Relaxed structures: MoPd5

Films of MoPd5 with (010) faces were cut to different thicknesses. Each has the bulk's composition, and bare surfaces. The in-plane lattice was held at the bulk's, and all atoms relaxed.

MoPd5 (Cmmm), relaxed in r2SCAN+SOC:
{"group": "Cmmm", "cell": {"a": 3.922, "b": 11.657, "c": 3.912}, "sites": [["Mo", "2a", 0, 0, 0], ["Pd", "2c", 0, 0.5, 0.5], ["Pd", "4i", 0, 0.3406, 0], ["Pd", "4j", 0, 0.163, 0.5]]}

The (010) surface of MoPd5 (Cmmm), 5.8 Å film, relaxed in r2SCAN:
6
Lattice="3.9103 0 0 0 3.9219 0 0 0 16.7823" pbc="T T F"
Pd 0 0 6.546
Pd 1.955 1.961 6.548
Pd 1.955 0 8.391
Mo 0 1.961 8.391
Pd 0 0 10.236
Pd 1.955 1.961 10.234

The (010) surface of MoPd5 (Cmmm), 5.8 Å film, relaxed in PBEsol:
6
Lattice="3.8855 0 0 0 3.8909 0 0 0 16.7823" pbc="T T F"
Pd 0 0 6.558
Pd 1.943 1.945 6.559
Pd 1.943 0 8.391
Mo 0 1.945 8.391
Pd 0 0 10.224
Pd 1.943 1.945 10.223

The (010) surface of MoPd5 (Cmmm), 5.8 Å film, relaxed in r2SCAN+SOC:
6
Lattice="3.9119 0 0 0 3.9221 0 0 0 16.7823" pbc="T T F"
Pd 0 0 6.546
Pd 1.956 1.961 6.547
Pd 1.956 0 8.391
Mo 0 1.961 8.391
Pd 0 0 10.237
Pd 1.956 1.961 10.235

The (010) surface of MoPd5 (Cmmm), 11.6 Å film, relaxed in r2SCAN:
12
Lattice="3.9103 0 0 0 3.9219 0 0 0 22.5664" pbc="T T F"
Pd 0 0 6.522
Pd 1.955 1.961 6.523
Pd 1.955 0 8.353
Mo 0 1.961 8.38
Pd 0 0 10.22
Pd 1.955 1.961 10.264
Pd 1.955 0 12.302
Pd 0 1.961 12.346
Mo 0 0 14.186
Pd 1.955 1.961 14.214
Pd 1.955 0 16.044
Pd 0 1.961 16.044

The (010) surface of MoPd5 (Cmmm), 11.6 Å film, relaxed in PBEsol:
12
Lattice="3.8855 0 0 0 3.8909 0 0 0 22.5664" pbc="T T F"
Pd 0 0 6.556
Pd 1.943 1.945 6.555
Pd 1.943 0 8.378
Mo 0 1.945 8.397
Pd 0 0 10.236
Pd 1.943 1.945 10.278
Pd 1.943 0 12.288
Pd 0 1.945 12.33
Mo 0 0 14.17
Pd 1.943 1.945 14.188
Pd 1.943 0 16.011
Pd 0 1.945 16.01

The (010) surface of MoPd5 (Cmmm), 11.6 Å film, relaxed in r2SCAN+SOC:
12
Lattice="3.9119 0 0 0 3.9221 0 0 0 22.5664" pbc="T T F"
Pd 0 0 6.522
Pd 1.956 1.961 6.522
Pd 1.956 0 8.353
Mo 0 1.961 8.379
Pd 0 0 10.221
Pd 1.956 1.961 10.265
Pd 1.956 0 12.302
Pd 0 1.961 12.345
Mo 0 0 14.188
Pd 1.956 1.961 14.213
Pd 1.956 0 16.044
Pd 0 1.961 16.044

The (010) surface of MoPd5 (Cmmm), 17.4 Å film, relaxed in r2SCAN:
18
Lattice="3.9103 0 0 0 3.9219 0 0 0 28.3504" pbc="T T F"
Pd 0 0 6.499
Pd 1.955 1.961 6.501
Pd 1.955 0 8.336
Mo 0 1.961 8.353
Pd 0 0 10.199
Pd 1.955 1.961 10.244
Pd 1.955 0 12.277
Pd 0 1.961 12.319
Mo 0 0 14.175
Pd 1.955 1.961 14.175
Pd 0 1.961 16.031
Pd 1.955 0 16.074
Pd 1.955 1.961 18.106
Pd 0 0 18.151
Pd 1.955 0 20.014
Mo 0 1.961 19.998
Pd 1.955 1.961 21.85
Pd 0 0 21.851

The (010) surface of MoPd5 (Cmmm), 17.4 Å film, relaxed in PBEsol:
18
Lattice="3.8855 0 0 0 3.8909 0 0 0 28.3504" pbc="T T F"
Pd 0 0 6.558
Pd 1.943 1.945 6.557
Pd 1.943 0 8.385
Mo 0 1.945 8.392
Pd 0 0 10.238
Pd 1.943 1.945 10.281
Pd 1.943 0 12.285
Pd 0 1.945 12.326
Mo 0 0 14.175
Pd 1.943 1.945 14.175
Pd 0 1.945 16.024
Pd 1.943 0 16.065
Pd 0 0 18.112
Pd 1.943 1.945 18.07
Pd 1.943 0 19.965
Mo 0 1.945 19.958
Pd 0 0 21.792
Pd 1.943 1.945 21.794

The (010) surface of MoPd5 (Cmmm), 17.4 Å film, relaxed in r2SCAN+SOC:
18
Lattice="3.9119 0 0 0 3.9221 0 0 0 28.3504" pbc="T T F"
Pd 0 0 6.5
Pd 1.956 1.961 6.501
Pd 1.956 0 8.336
Mo 0 1.961 8.352
Pd 0 0 10.2
Pd 1.956 1.961 10.244
Pd 1.956 0 12.276
Pd 0 1.961 12.318
Mo 0 0 14.175
Pd 1.956 1.961 14.175
Pd 0 1.961 16.032
Pd 1.956 0 16.074
Pd 1.956 1.961 18.106
Pd 0 0 18.15
Pd 1.956 0 20.014
Mo 0 1.961 19.999
Pd 1.956 1.961 21.85
Pd 0 0 21.85
